Relaxed structures: TiSe2

In a sheet of TiSe2, a fraction x of the Ti atoms was replaced by Zr. Every composition used one cell of 12 atoms with 4 of these sites, and the atoms and the in-plane lattice relaxed.

A sheet of TiSe2, relaxed in PBEsol (Quantum ESPRESSO):
12
Lattice="-3.4743 6.0176 0 -3.4743 -6.0176 0 0 0 16.1101" pbc="T T F"
Se -3.474 -2.006 6.51
Se -5.211 1.003 6.51
Se -1.737 1.003 6.51
Se -3.474 4.012 6.51
Ti -1.737 -3.009 8.055
Ti -3.474 0 8.055
Ti 0 0 8.055
Ti -1.737 3.009 8.055
Se -3.474 -4.012 9.6
Se -5.211 -1.003 9.6
Se -1.737 -1.003 9.6
Se -3.474 2.006 9.6

A sheet of ZrTi3Se8, relaxed in PBEsol (Quantum ESPRESSO):
12
Lattice="-3.5439 6.1382 0 -3.5439 -6.1382 0 0 0 16.1447" pbc="T T F"
Se -5.248 1.062 6.505
Se -1.84 1.062 6.505
Se -3.544 4.014 6.505
Se -3.544 -2.046 6.56
Ti -1.772 -3.069 8.072
Ti -3.544 0 8.072
Zr 0 0 8.072
Ti -1.772 3.069 8.072
Se -3.544 -4.014 9.64
Se -5.248 -1.062 9.64
Se -1.84 -1.062 9.64
Se -3.544 2.046 9.584

A sheet of Zr3TiSe8, relaxed in PBEsol (Quantum ESPRESSO):
12
Lattice="-3.6736 6.3629 0 -3.6736 -6.3629 0 0 0 16.2153" pbc="T T F"
Se -3.674 -2.041 6.549
Se -5.441 1.02 6.549
Se -1.906 1.02 6.549
Se -3.674 4.242 6.494
Zr -1.837 -3.181 8.108
Ti -3.674 0 8.108
Zr 0 0 8.108
Zr -1.837 3.181 8.108
Se -3.674 -4.242 9.721
Se -5.441 -1.02 9.666
Se -1.906 -1.02 9.666
Se -3.674 2.041 9.666
